In2Ga2TeS3 (Fmm2)

This crystal was modelled from InGaTe2 (I4/mcm) by replacing 75% of the Te by S in an ordered pattern.

VASP relaxed the cell in r2SCAN, with PBE PAW potentials (S, Ga_d, In_d, Te), a 450 eV cutoff, Gaussian smearing of 0.02 eV. That geometry also served for the hybrid HSE06 (VASP). A copy was also relaxed with PBEsol (GPAW) and the machine-learned potential MACE-MPA-0.

Computing times, on virtual CPUs of a shared AMD EPYC server
Method | k-points | One run
r2SCAN (VASP) | 5×5×5 | not given
r2SCAN (GPAW) | 5×5×5 | 9 min on 8 CPUs
PBEsol (GPAW) | 5×5×5 | 3.3 min on 2 CPUs
MS1 (VASP) | 5×5×5 | not given
HSE06 (VASP) | 3×3×3 | not given
MACE-MPA-0 | n/a | under 1 s on 1 CPU
One run is the wall time to compute the 8-atom cell from scratch, at fixed geometry with those k-points, plus any analysis of its bands, orbitals and charges, which differs between methods.

A machine-learned potential finds that this structure, once disturbed, distorts and gains at least 20 meV per atom. Spin-orbit coupling is left out of the properties listed below, though the crystal holds Te. The formation energy's elemental references include the S8 molecule.

The crystal is orthorhombic (Fmm2). Its primitive cell in POSCAR format:
In2Ga2TeS3
1.0
-4.0661 4.0661 3.1161
4.0661 -4.0661 3.1161
4.0659 4.0659 -3.1161
Ga In S Te
2 2 3 1
Direct
0.2327 0.7495 0.5
0.7505 0.2673 0.5
0.7574 0.7426 0
0.2574 0.2426 0
0.1426 0.6613 0.8039
0.8387 0.3574 0.1961
0.3487 0.1513 0.5
0.6721 0.8279 0.5

Ga has 3 S at 2.30 and 1 Te at 2.63 Å.

Method | Band gap (eV) | Formation energy (eV/atom) | Volume per atom (Å³)
r2SCAN | 0.02 | −0.555 | 25.76
HSE06 | 0.27 | n/a | n/a
PBEsol | 0.00 | −0.447 | 24.14
MACE-MPA-0 | n/a | −0.466 | 27.26

The r2SCAN gap is so narrow that the bands may be crossed or inverted.

At 0 K, PBEsol finds it unstable, with imaginary vibration at the zone centre (down to 46i cm⁻¹).